PtZnAl (F-43m)

PtZnAl was modelled from PtInAl (F-43m; itself made from PtIn2 by substitution) by replacing In by Zn.

The geometry is from PBEsol (VASP, 450 eV cutoff) under symmetry constraints. Values from the machine-learned potential PET-OMat-S follow a separate relaxation.

Computing times, on virtual CPUs of a shared server
Method | k-points | One run
PBEsol (VASP) | 10×10×10 | 22 s on 1 CPU
PET-OMat-S | n/a | under 1 s on 1 CPU
One run is the wall time to compute the 3-atom cell from scratch, at fixed geometry with those k-points, plus any analysis of its bands, orbitals and charges, which differs between methods.

The density of states is a broadened average over interpolated bands, and can be 20% or more from the value at the Fermi level itself. The Fermi velocity is from interpolated bands, which at times puts it 10 to 20% too low.

The crystal is cubic (F-43m). Its primitive cell in extended XYZ format, in Å:
3
Lattice="0 2.941 2.941 2.941 0 2.941 2.941 2.941 0" pbc="T T T"
Al 4.411 4.411 4.411
Zn 1.47 1.47 1.47
Pt 0 0 0

At 0 K, PBEsol finds no imaginary vibration at the zone centre.

Formation energy (eV/atom): PBEsol gives −0.593, PET-OMat-S gives −0.636
Volume per atom (Å³): PBEsol gives 16.96, PET-OMat-S gives 17.61
Bulk modulus (GPa): PBEsol gives 131, PET-OMat-S gives 115
Density of states at E_F (states/eV per atom): PBEsol gives 0.39
Shear modulus (GPa): PBEsol gives 19, PET-OMat-S gives 17
Debye temperature from elasticity (K): PBEsol gives 187, PET-OMat-S gives 179
Highest phonon at Γ (cm⁻¹): PBEsol gives 262, PET-OMat-S gives 248
Mean Fermi velocity (10⁵ m/s): PBEsol gives 9.8

It has no band gap in PBEsol.